Trigonal MgGe2PbO5 from first principles

This crystal was built from ZnGe2SnO5 (P3m1; itself made from Ge2Sb2Te5 by substitution) by replacing Zn by Mg, then replacing Sn by Pb.

How was it computed?
Structure relaxed by rVV10 in a DFT program.

Computing times, on virtual CPUs of a shared Intel Xeon (Granite Rapids) server
Method | k-points | One run
rVV10 | 11×11×2 | 96 s on 1 CPU
r2SCAN+rVV10 | 11×11×2 | 63 s on 1 CPU
HSE03 | 6×6×1 | 2.2 min on 2 CPUs
One run is the wall time to compute the 9-atom cell from scratch, at fixed geometry with those k-points, plus any analysis of its bands, orbitals and charges, which differs between methods.

A machine-learned potential finds that this structure, once disturbed, distorts and gains at least 403 meV per atom. Spin-orbit coupling is left out of the properties listed below, though the crystal holds Pb. The geometry comes from the rVV10 functional, which tends to make lattice constants too large, by up to about 3%.

Where are the atoms?
The crystal is trigonal (P3m1). Its primitive cell in JSON:
{"lattice_angstrom": [[3.3589, 0.0, 0.0], [-1.6795, 2.9089, 0.0], [0.0, 0.0, 13.9122]], "species": ["O", "O", "O", "O", "O", "Mg", "Ge", "Ge", "Pb"], "fractional": [[0.0, 0.0, 0.0252], [0.6667, 0.3333, 0.7847], [0.3333, 0.6667, 0.2583], [0.3333, 0.6667, 0.6157], [0.6667, 0.3333, 0.4248], [0.0, 0.0, 0.6178], [0.3333, 0.6667, 0.8428], [0.6667, 0.3333, 0.087], [0.0, 0.0, 0.3437]]}

What does the calculation predict?
Band gap (eV): rVV10 gives 0.04
Formation energy (eV/atom): rVV10 gives −1.266
Volume per atom (Å³): rVV10 gives 15.10